Computed properties of ZrNiGe (F-43m)

This crystal was modelled from ZrPtGe (F-43m; itself made from TiPtGe by substitution) by replacing Pt by Ni.

Structure relaxed by PBEsol in our DFT code. Relaxed separately: the machine-learned potential PET-OMat-S.

Computing times, on virtual CPUs of a shared Intel Xeon (Granite Rapids) server
Method | k-points | One run
PBEsol (our DFT code) | 8×8×8 | 9.4 s on 1 CPU
mBJ (VASP) | 8×8×8 | not given
HSE03 (VASP) | 5×5×5 | not given
PET-OMat-S | n/a | under 1 s on 1 CPU
One run is the wall time to compute the 3-atom cell from scratch, at fixed geometry with those k-points, plus any analysis of its bands, orbitals and charges, which differs between methods.

The properties listed below are for a state with no moment on Ni.

The crystal is cubic, F-43m (No. 216), with a = 5.821 Å. Its sites are Ge 4b (0, 0, 1/2); Zr 4a (0, 0, 0); Ni 4d (1/4, 1/4, 3/4).

Property | PBEsol | PET-OMat-S
Band gap (eV) | 0.72 | n/a
Formation energy (eV/atom) | −0.847 | −0.770
Volume per atom (Å³) | 16.43 | 16.93
Bulk modulus (GPa) | 152 | 139
Harmonic-mean electron mass (m_e) | 0.659 | n/a
Harmonic-mean hole mass (m_e) | 0.60 | n/a
Shear modulus (GPa) | 87 | 77

In PBEsol the gap is indirect; the valence edge is mainly Zr d; the conduction edge is mainly Ni d and Zr d.

At 0 K, PBEsol finds no imaginary vibration at the zone centre.